Relaxed structures: MgZr3

In MgZr3, one Zr atom in 27 (next to 12 Zr) was replaced by Nb or Hf. All runs used one cell of 36 atoms, in which the atoms and the lattice relaxed.

MgZr3 (P4/mmm), relaxed in PBEsol (VASP):
{"group": "P4/mmm", "cell": {"a": 3.097, "c": 9.309}, "sites": [["Mg", "1a", 0, 0, 0], ["Zr", "1b", 0, 0, 0.5], ["Zr", "2h", 0.5, 0.5, 0.2595]]}

MgZr3 (P4/mmm), relaxed in SOGGA (VASP):
{"group": "P4/mmm", "cell": {"a": 3.093, "c": 9.291}, "sites": [["Mg", "1a", 0, 0, 0], ["Zr", "1b", 0, 0, 0.5], ["Zr", "2h", 0.5, 0.5, 0.2594]]}

Nb substituting for Zr (next to 12 Zr) in MgZr3 (P4/mmm), 1 in 27, relaxed in r2SCAN (VASP):
{"group": "P4/mmm", "cell": {"a": 9.441, "c": 9.279}, "sites": [["Mg", "1a", 0, 0, 0], ["Mg", "4j", 0.3318, 0.3318, 0], ["Mg", "4l", 0, 0.3314, 0], ["Nb", "1b", 0, 0, 0.5], ["Zr", "2h", 0.5, 0.5, 0.2536], ["Zr", "4k", 0.3342, 0.3342, 0.5], ["Zr", "4m", 0, 0.333, 0.5], ["Zr", "8r", 0.164, 0.164, 0.2615], ["Zr", "8t", 0.1657, 0.5, 0.2564]]}

Nb substituting for Zr (next to 12 Zr) in MgZr3 (P4/mmm), 1 in 27, relaxed in PBEsol (VASP):
{"group": "P4/mmm", "cell": {"a": 9.224, "c": 9.392}, "sites": [["Mg", "1a", 0, 0, 0], ["Mg", "4j", 0.3326, 0.3326, 0], ["Mg", "4l", 0, 0.3321, 0], ["Nb", "1b", 0, 0, 0.5], ["Zr", "2h", 0.5, 0.5, 0.2598], ["Zr", "4k", 0.3337, 0.3337, 0.5], ["Zr", "4m", 0, 0.3325, 0.5], ["Zr", "8r", 0.1645, 0.1645, 0.2632], ["Zr", "8t", 0.1662, 0.5, 0.26]]}

Nb substituting for Zr (next to 12 Zr) in MgZr3 (P4/mmm), 1 in 27, relaxed in SOGGA (VASP):
{"group": "P4/mmm", "cell": {"a": 9.212, "c": 9.378}, "sites": [["Mg", "1a", 0, 0, 0], ["Mg", "4j", 0.3326, 0.3326, 0], ["Mg", "4l", 0, 0.332, 0], ["Nb", "1b", 0, 0, 0.5], ["Zr", "2h", 0.5, 0.5, 0.26], ["Zr", "4k", 0.3337, 0.3337, 0.5], ["Zr", "4m", 0, 0.3326, 0.5], ["Zr", "8r", 0.1645, 0.1645, 0.2635], ["Zr", "8t", 0.1663, 0.5, 0.26]]}

Hf substituting for Zr (next to 12 Zr) in MgZr3 (P4/mmm), 1 in 27, relaxed in r2SCAN (VASP):
{"group": "P4/mmm", "cell": {"a": 9.467, "c": 9.271}, "sites": [["Hf", "1b", 0, 0, 0.5], ["Mg", "1a", 0, 0, 0], ["Mg", "4j", 0.3329, 0.3329, 0], ["Mg", "4l", 0, 0.3329, 0], ["Zr", "2h", 0.5, 0.5, 0.2554], ["Zr", "4k", 0.334, 0.334, 0.5], ["Zr", "4m", 0, 0.3323, 0.5], ["Zr", "8r", 0.1661, 0.1661, 0.2585], ["Zr", "8t", 0.1663, 0.5, 0.2568]]}

Hf substituting for Zr (next to 12 Zr) in MgZr3 (P4/mmm), 1 in 27, relaxed in PBEsol (VASP):
{"group": "P4/mmm", "cell": {"a": 9.293, "c": 9.299}, "sites": [["Hf", "1b", 0, 0, 0.5], ["Mg", "1a", 0, 0, 0], ["Mg", "4j", 0.333, 0.333, 0], ["Mg", "4l", 0, 0.3329, 0], ["Zr", "2h", 0.5, 0.5, 0.2583], ["Zr", "4k", 0.334, 0.334, 0.5], ["Zr", "4m", 0, 0.3326, 0.5], ["Zr", "8r", 0.1663, 0.1663, 0.261], ["Zr", "8t", 0.1664, 0.5, 0.2597]]}

Hf substituting for Zr (next to 12 Zr) in MgZr3 (P4/mmm), 1 in 27, relaxed in SOGGA (VASP):
{"group": "P4/mmm", "cell": {"a": 9.279, "c": 9.285}, "sites": [["Hf", "1b", 0, 0, 0.5], ["Mg", "1a", 0, 0, 0], ["Mg", "4j", 0.333, 0.333, 0], ["Mg", "4l", 0, 0.333, 0], ["Zr", "2h", 0.5, 0.5, 0.2584], ["Zr", "4k", 0.334, 0.334, 0.5], ["Zr", "4m", 0, 0.3327, 0.5], ["Zr", "8r", 0.1663, 0.1663, 0.261], ["Zr", "8t", 0.1664, 0.5, 0.2595]]}
